Relaxed structures: Y2Mo2O7

Hydrostatic pressure was applied to Y2Mo2O7. The atoms and the lattice relaxed at each pressure.

Y2Mo2O7 (Fd-3m), at 5 GPa, spin-polarized, relaxed in r2SCAN (VASP):
{"group": "Fd-3m", "origin": 2, "cell": {"a": 10.194}, "sites": [["Mo", "16d", 0, 0, 0.5], ["O", "8a", 0.125, 0.125, 0.125], ["O", "48f", 0.0879, 0.375, 0.875], ["Y", "16c", 0, 0, 0]]}

Y2Mo2O7 (Fd-3m), at 5 GPa, spin-polarized, relaxed in PBEsol (VASP):
{"group": "Fd-3m", "origin": 2, "cell": {"a": 10.129}, "sites": [["Mo", "16c", 0, 0, 0], ["O", "8b", 0.125, 0.125, 0.625], ["O", "48f", 0.0885, 0.375, 0.375], ["Y", "16d", 0, 0, 0.5]]}

Y2Mo2O7 (Fd-3m), at 10 GPa, spin-polarized, relaxed in r2SCAN (VASP):
{"group": "Fd-3m", "origin": 2, "cell": {"a": 10.121}, "sites": [["Mo", "16d", 0, 0, 0.5], ["O", "8a", 0.125, 0.125, 0.125], ["O", "48f", 0.0887, 0.375, 0.875], ["Y", "16c", 0, 0, 0]]}

Y2Mo2O7 (Fd-3m), at 10 GPa, spin-polarized, relaxed in PBEsol (VASP):
{"group": "Fd-3m", "origin": 2, "cell": {"a": 10.056}, "sites": [["Mo", "16d", 0, 0, 0.5], ["O", "8a", 0.125, 0.125, 0.125], ["O", "48f", 0.0893, 0.375, 0.875], ["Y", "16c", 0, 0, 0]]}

Y2Mo2O7 (Fd-3m), at 15 GPa, spin-polarized, relaxed in r2SCAN (VASP):
{"group": "Fd-3m", "origin": 2, "cell": {"a": 10.054}, "sites": [["Mo", "16d", 0, 0, 0.5], ["O", "8a", 0.125, 0.125, 0.125], ["O", "48f", 0.0894, 0.375, 0.875], ["Y", "16c", 0, 0, 0]]}

Y2Mo2O7 (Fd-3m), at 15 GPa, spin-polarized, relaxed in PBEsol (VASP):
{"group": "Fd-3m", "origin": 2, "cell": {"a": 9.988}, "sites": [["Mo", "16c", 0, 0, 0], ["O", "8b", 0.125, 0.125, 0.625], ["O", "48f", 0.0902, 0.375, 0.375], ["Y", "16d", 0, 0, 0.5]]}
